Tetragonal Ca5Bi2O2 from first principles

This crystal was derived from Ba5Bi2O2 (P4/mmm) by replacing Ba by Ca.

Method
Structure relaxed by r2SCAN in the program VASP. Also run on that structure: the hybrid HSE06 (VASP). Relaxed separately: PBEsol (VASP) and the machine-learned potential SevenNet-0.

Computing times, on virtual CPUs of a shared Intel Xeon server
Method | k-points | One run
r2SCAN (VASP) | 6×6×3 | 5.9 min on 1 CPU
PBEsol (VASP) | 6×6×3 | 2.6 min on 1 CPU
SCAN (VASP) | 6×6×3 | 3.2 min on 2 CPUs
MS-B86bl (VASP) | 6×6×3 | 3.6 min on 2 CPUs
HSE06 (VASP) | 6×6×4 | 11 min on 16 CPUs
TPSSh (VASP) | 3×3×2 | 2.4 min on 16 CPUs
SevenNet-0 | n/a | under 1 s on 1 CPU
One run is the wall time to compute the 9-atom cell from scratch, at fixed geometry with those k-points, plus any analysis of its bands, orbitals and charges, which differs between methods. HSE06 (VASP) takes its exact exchange from every second k-point along each axis. Semilocal runs correct the energies, forces and stresses of TPSSh (VASP) for a coarse k-mesh, and a single run's time leaves them out.

Spin-orbit coupling is left out of the properties listed below, though the crystal holds Bi.

Structure
data_Ca5Bi2O2
_symmetry_space_group_name_H-M 'P4/mmm'
_symmetry_Int_Tables_number 123
_cell_length_a 4.784
_cell_length_b 4.784
_cell_length_c 9.515
_cell_angle_alpha 90
_cell_angle_beta 90
_cell_angle_gamma 90
loop_
_atom_site_label
_atom_site_fract_x
_atom_site_fract_y
_atom_site_fract_z
O1 0 0 0.2383
Ca1 0 0 0
Ca2 0 0.5 0.2771
Bi1 0.5 0.5 0
Bi2 0.5 0.5 0.5

Properties
Band gap (eV): r2SCAN gives 1.02, HSE06 gives 1.38, PBEsol gives 0.58
Formation energy (eV/atom): r2SCAN gives −2.007, PBEsol gives −1.849, SevenNet-0 gives −1.805
Volume per atom (Å³): r2SCAN gives 24.20, PBEsol gives 23.56, SevenNet-0 gives 24.84
Bulk modulus (GPa): PBEsol gives 55, SevenNet-0 gives 49
Harmonic-mean electron mass (m_e): r2SCAN gives 0.216
Harmonic-mean hole mass (m_e): r2SCAN gives 0.22
Shear modulus (GPa): PBEsol gives 34, SevenNet-0 gives 23
Debye temperature from elasticity (K): PBEsol gives 299, SevenNet-0 gives 250

In r2SCAN the gap is direct; the valence edge is mainly Bi p; the conduction edge is mainly Ca d.

Stability
At 0 K, SevenNet-0 finds no imaginary vibration in a supercell of 36 atoms.